Pb2ZrTiO6 (Pm)

Pb2ZrTiO6 was derived from PbTiO3 (P21/m) by replacing 50% of the Ti by Zr in an ordered pattern.

We optimised the atoms and lattice with plane-wave r2SCAN in our DFT code, keeping the symmetry. We then ran the hybrid HSE06 (our DFT code) on the result.

Computing times, on virtual CPUs of a shared AMD EPYC server
Method | k-points | One run
r2SCAN (our DFT code) | 4×6×4 | 80 s on 1 CPU
r2SCAN (our DFT code, second run) | 4×6×4 | 33 s on 1 CPU
TASK (VASP) | 4×6×4 | not given
RS-DDH (VASP) | 2×4×2 | not given
HSE06 (our DFT code) | 2×4×2 | 60 s on 1 CPU
One run is the wall time to compute the 10-atom cell from scratch, at fixed geometry with those k-points, plus any analysis of its bands, orbitals and charges, which differs between methods. One run of RS-DDH (VASP) leaves out the run for its permittivity.

Spin-orbit coupling is left out of the properties listed below, though the crystal holds Pb.

Band gap (eV): r2SCAN gives 3.29, HSE06 gives 3.90
Formation energy (eV/atom): r2SCAN gives −2.570
Volume per atom (Å³): r2SCAN gives 16.23

In r2SCAN the valence edge is mainly O p and Pb s; the conduction edge is mainly Pb p. The machine-learned potential MACE-MPA-0 disagrees on the volume per atom, giving 17.92 Å³. Local-orbital LDA in the program CP2K has no result, as its relaxation didn't settle in 14 steps.

A sample of this composition has been made, with a cell that fits P4mm (Frantti et al., 2000).

At 0 K, r2SCAN finds no imaginary vibration at the zone centre.

data_Pb2ZrTiO6
_symmetry_space_group_name_H-M 'Pm'
_symmetry_Int_Tables_number 6
_cell_length_a 6.359
_cell_length_b 3.887
_cell_length_c 6.777
_cell_angle_alpha 90
_cell_angle_beta 104.35
_cell_angle_gamma 90
loop_
_atom_site_label
_atom_site_fract_x
_atom_site_fract_y
_atom_site_fract_z
O1 0.154 0.5 0.6131
O2 0.8339 0 0.3598
O3 0.5574 0.5 0.1319
O4 0.4317 0 0.8979
O5 0.6896 0.5 0.6805
O6 0.3392 0 0.3286
Zr1 0.4507 0.5 0.8044
Ti1 0.5479 0 0.202
Pb1 0.0714 0.5 0.2794
Pb2 0.9243 0 0.7026